Relaxed structures: AlGaSe3

In AlGaSe3, every Se atom was replaced by S or Te. Each began in the structure of AlGaSe3, and the atoms and the lattice relaxed within its symmetry.

AlGaSe3 (Pmm2), relaxed in HSE06 (our DFT code):
{"group": "Pmm2", "cell": {"a": 3.858, "b": 11.693, "c": 5.666}, "sites": [["Al", "2g", 0, 0.1597, 0.0006], ["Ga", "2h", 0.5, 0.3397, 0.502], ["Se", "1a", 0, 0, 0.7587], ["Se", "1d", 0.5, 0.5, 0.255], ["Se", "2g", 0, 0.3356, 0.7713], ["Se", "2h", 0.5, 0.164, 0.2644]]}

AlGaSe3 (Pmm2), relaxed in PBEsol (GPAW):
{"group": "Pmm2", "cell": {"a": 3.831, "b": 11.556, "c": 5.555}, "sites": [["Al", "2g", 0, 0.1593, 0.9991], ["Ga", "2h", 0.5, 0.3399, 0.5009], ["Se", "1a", 0, 0, 0.7424], ["Se", "1d", 0.5, 0.5, 0.2387], ["Se", "2g", 0, 0.342, 0.7814], ["Se", "2h", 0.5, 0.1575, 0.2732]]}

AlGaSe3 (Pmm2), relaxed in r2SCAN (our DFT code):
{"group": "Pmm2", "cell": {"a": 3.855, "b": 11.665, "c": 5.636}, "sites": [["Al", "2g", 0, 0.1598, 0.0004], ["Ga", "2h", 0.5, 0.3401, 0.5018], ["Se", "1a", 0, 0, 0.7564], ["Se", "1d", 0.5, 0.5, 0.2523], ["Se", "2g", 0, 0.3368, 0.7726], ["Se", "2h", 0.5, 0.1633, 0.266]]}

AlGaS3 (Pmm2), relaxed in PBEsol (GPAW):
{"group": "Pmm2", "cell": {"a": 3.658, "b": 11.064, "c": 5.302}, "sites": [["Al", "2g", 0, 0.1583, 0.0009], ["Ga", "2h", 0.5, 0.3405, 0.5027], ["S", "1a", 0, 0, 0.7534], ["S", "1d", 0.5, 0.5, 0.2468], ["S", "2g", 0, 0.336, 0.7765], ["S", "2h", 0.5, 0.1627, 0.2649]]}

AlGaS3 (Pmm2), relaxed in r2SCAN (our DFT code):
{"group": "Pmm2", "cell": {"a": 3.674, "b": 11.143, "c": 5.358}, "sites": [["Al", "2g", 0, 0.1591, 0.0023], ["Ga", "2h", 0.5, 0.3409, 0.5037], ["S", "1a", 0, 0, 0.766], ["S", "1d", 0.5, 0.5, 0.2601], ["S", "2g", 0, 0.3314, 0.7671], ["S", "2h", 0.5, 0.1686, 0.2589]]}

AlGaTe3 (Pmm2), relaxed in PBEsol (GPAW):
{"group": "Pmm2", "cell": {"a": 4.148, "b": 12.489, "c": 5.967}, "sites": [["Al", "2g", 0, 0.161, 0.9988], ["Ga", "2h", 0.5, 0.3395, 0.5001], ["Te", "1a", 0, 0, 0.7333], ["Te", "1d", 0.5, 0.5, 0.2318], ["Te", "2g", 0, 0.3465, 0.7833], ["Te", "2h", 0.5, 0.1546, 0.2803]]}

AlGaTe3 (Pmm2), relaxed in r2SCAN (our DFT code):
{"group": "Pmm2", "cell": {"a": 4.192, "b": 12.682, "c": 6.123}, "sites": [["Al", "2g", 0, 0.1614, 0.9997], ["Ga", "2h", 0.5, 0.3392, 0.5008], ["Te", "1a", 0, 0, 0.7503], ["Te", "1d", 0.5, 0.5, 0.2482], ["Te", "2g", 0, 0.3404, 0.7741], ["Te", "2h", 0.5, 0.1606, 0.2713]]}

AlGaS3 (Pmm2), held on the lattice of AlGaSe3, relaxed in HSE06 (our DFT code):
{"group": "Pmm2", "cell": {"a": 3.858, "b": 11.694, "c": 5.667}, "sites": [["Al", "2g", 0, 0.1618, 0.0058], ["Ga", "2h", 0.5, 0.3385, 0.5069], ["S", "1a", 0, 0, 0.8099], ["S", "1d", 0.5, 0.5, 0.3], ["S", "2g", 0, 0.3151, 0.7431], ["S", "2h", 0.5, 0.1851, 0.2343]]}

AlGaS3 (Pmm2), held on the lattice of AlGaSe3, relaxed in PBEsol (GPAW):
{"group": "Pmm2", "cell": {"a": 3.831, "b": 11.556, "c": 5.553}, "sites": [["Al", "2g", 0, 0.1607, 0.0039], ["Ga", "2h", 0.5, 0.3389, 0.5055], ["S", "1a", 0, 0, 0.7907], ["S", "1d", 0.5, 0.5, 0.2808], ["S", "2g", 0, 0.3226, 0.7556], ["S", "2h", 0.5, 0.177, 0.2443]]}

AlGaS3 (Pmm2), held on the lattice of AlGaSe3, relaxed in r2SCAN (our DFT code):
{"group": "Pmm2", "cell": {"a": 3.855, "b": 11.664, "c": 5.637}, "sites": [["Al", "2g", 0, 0.1618, 0.0053], ["Ga", "2h", 0.5, 0.3389, 0.5063], ["S", "1a", 0, 0, 0.8063], ["S", "1d", 0.5, 0.5, 0.2959], ["S", "2g", 0, 0.3172, 0.7455], ["S", "2h", 0.5, 0.1836, 0.2369]]}
